Relaxed structures: Cd2SSe

In Cd2SSe, a fraction x of the S atoms was replaced by Te. Every composition used one cell of 16 atoms with 4 of these sites, and the atoms and the lattice relaxed.

Cd8TeS3Se4 (R3m), relaxed in PBEsol (VASP):
{"group": "R3m", "cell": {"a": 8.547, "c": 20.943}, "sites": [["Cd", "3a", 0, 0, 0.005], ["Cd", "3a", 0, 0, 0.5026], ["Cd", "9b", 0.0016, 0.5008, 0.9964], ["Cd", "9b", 0.177, 0.3541, 0.8344], ["S", "9b", 0.1677, 0.3353, 0.208], ["Se", "3a", 0, 0, 0.3755], ["Se", "9b", 0.0033, 0.5016, 0.3754], ["Te", "3a", 0, 0, 0.8744]]}

Cd4TeSSe2 (Pm), relaxed in PBEsol (VASP):
{"group": "Pm", "cell": {"a": 7.496, "b": 4.334, "c": 7.506, "beta": 109.37}, "sites": [["Cd", "1a", 0.4944, 0, 0.0208], ["Cd", "1a", 0.9907, 0, 0.4942], ["Cd", "1b", 0.0139, 0.5, 0.0057], ["Cd", "1b", 0.5015, 0.5, 0.4804], ["S", "1a", 0.626, 0, 0.378], ["Se", "1a", 0.1236, 0, 0.8713], ["Se", "1b", 0.126, 0.5, 0.377], ["Te", "1b", 0.6239, 0.5, 0.8726]]}

Cd8Te3SSe4 (R3m), relaxed in PBEsol (VASP):
{"group": "R3m", "cell": {"a": 8.784, "c": 21.501}, "sites": [["Cd", "3a", 0, 0, 0.0058], ["Cd", "3a", 0, 0, 0.5023], ["Cd", "9b", 0.0027, 0.5014, 0.4953], ["Cd", "9b", 0.1775, 0.355, 0.3352], ["S", "3a", 0, 0, 0.6239], ["Se", "3a", 0, 0, 0.1272], ["Se", "9b", 0.0018, 0.5009, 0.125], ["Te", "9b", 0.1677, 0.3354, 0.9581]]}
